Relaxed structures: CaMg2PdPt

In CaMg2PdPt, every Mg atom was replaced by Sc or Cd. Each began in the structure of CaMg2PdPt, and the atoms and the lattice relaxed within its symmetry.

CaMg2PdPt (Cmcm), relaxed in r2SCAN+rVV10:
{"group": "Cmcm", "cell": {"a": 5.867, "b": 11.834, "c": 5.866}, "sites": [["Ca", "4c", 0, 0.2485, 0.75], ["Mg", "8e", 0.2473, 0.5, 0], ["Pd", "4c", 0, 0.1392, 0.25], ["Pt", "4c", 0, 0.359, 0.25]]}

CaMg2PdPt (Cmcm), relaxed in HSEsol:
{"group": "Cmcm", "cell": {"a": 5.858, "b": 11.826, "c": 5.86}, "sites": [["Ca", "4c", 0, 0.2516, 0.75], ["Mg", "8e", 0.247, 0, 0], ["Pd", "4c", 0, 0.3614, 0.25], ["Pt", "4c", 0, 0.1407, 0.25]]}

CaSc2PdPt (Cmcm), relaxed in PBEsol:
{"group": "Cmcm", "cell": {"a": 6.184, "b": 11.486, "c": 6.189}, "sites": [["Ca", "4c", 0, 0.2494, 0.75], ["Pd", "4c", 0, 0.1365, 0.25], ["Pt", "4c", 0, 0.3664, 0.25], ["Sc", "8e", 0.2486, 0.5, 0]]}

CaSc2PdPt (Cmcm), relaxed in r2SCAN+rVV10:
{"group": "Cmcm", "cell": {"a": 6.212, "b": 11.547, "c": 6.218}, "sites": [["Ca", "4c", 0, 0.2491, 0.75], ["Pd", "4c", 0, 0.1369, 0.25], ["Pt", "4c", 0, 0.3661, 0.25], ["Sc", "8e", 0.2485, 0.5, 0]]}

CaSc2PdPt (Cmcm), relaxed in HSE06:
{"group": "Cmcm", "cell": {"a": 6.272, "b": 11.581, "c": 6.281}, "sites": [["Ca", "4c", 0, 0.249, 0.75], ["Pd", "4c", 0, 0.1363, 0.25], ["Pt", "4c", 0, 0.3674, 0.25], ["Sc", "8e", 0.2479, 0.5, 0]]}

CaCd2PdPt (Cmcm), relaxed in PBEsol:
{"group": "Cmcm", "cell": {"a": 5.832, "b": 12.312, "c": 5.836}, "sites": [["Ca", "4c", 0, 0.251, 0.75], ["Cd", "8e", 0.25, 0, 0], ["Pd", "4c", 0, 0.3552, 0.25], ["Pt", "4c", 0, 0.148, 0.25]]}

CaCd2PdPt (Cmcm), relaxed in r2SCAN+rVV10:
{"group": "Cmcm", "cell": {"a": 5.847, "b": 12.344, "c": 5.849}, "sites": [["Ca", "4c", 0, 0.251, 0.75], ["Cd", "8e", 0.2498, 0, 0], ["Pd", "4c", 0, 0.3557, 0.25], ["Pt", "4c", 0, 0.1482, 0.25]]}

CaCd2PdPt (Cmcm), relaxed in HSEsol:
{"group": "Cmcm", "cell": {"a": 5.837, "b": 12.32, "c": 5.844}, "sites": [["Ca", "4c", 0, 0.2511, 0.75], ["Cd", "8e", 0.25, 0, 0], ["Pd", "4c", 0, 0.3555, 0.25], ["Pt", "4c", 0, 0.147, 0.25]]}

CaCd2PdPt (Cmcm), relaxed in HSE06:
{"group": "Cmcm", "cell": {"a": 5.92, "b": 12.433, "c": 5.928}, "sites": [["Ca", "4c", 0, 0.2488, 0.75], ["Cd", "8e", 0.2497, 0.5, 0], ["Pd", "4c", 0, 0.1445, 0.25], ["Pt", "4c", 0, 0.3533, 0.25]]}

CaCd2PdPt (Cmcm), held on the lattice of CaMg2PdPt, relaxed in r2SCAN:
{"group": "Cmcm", "cell": {"a": 5.895, "b": 11.858, "c": 5.895}, "sites": [["Ca", "4c", 0, 0.2486, 0.75], ["Cd", "8e", 0.2491, 0.5, 0], ["Pd", "4c", 0, 0.1416, 0.25], ["Pt", "4c", 0, 0.3531, 0.25]]}

CaCd2PdPt (Cmcm), held on the lattice of CaMg2PdPt, relaxed in PBEsol:
{"group": "Cmcm", "cell": {"a": 5.855, "b": 11.85, "c": 5.855}, "sites": [["Ca", "4c", 0, 0.2512, 0.75], ["Cd", "8e", 0.2495, 0, 0], ["Pd", "4c", 0, 0.3576, 0.25], ["Pt", "4c", 0, 0.1469, 0.25]]}

CaCd2PdPt (Cmcm), held on the lattice of CaMg2PdPt, relaxed in r2SCAN+rVV10:
{"group": "Cmcm", "cell": {"a": 5.868, "b": 11.832, "c": 5.866}, "sites": [["Ca", "4c", 0, 0.2486, 0.75], ["Cd", "8e", 0.2492, 0.5, 0], ["Pd", "4c", 0, 0.1417, 0.25], ["Pt", "4c", 0, 0.353, 0.25]]}

CaCd2PdPt (Cmcm), held on the lattice of CaMg2PdPt, relaxed in HSE06:
{"group": "Cmcm", "cell": {"a": 5.913, "b": 11.923, "c": 5.915}, "sites": [["Ca", "4c", 0, 0.2514, 0.75], ["Cd", "8e", 0.2493, 0, 0], ["Pd", "4c", 0, 0.3579, 0.25], ["Pt", "4c", 0, 0.146, 0.25]]}
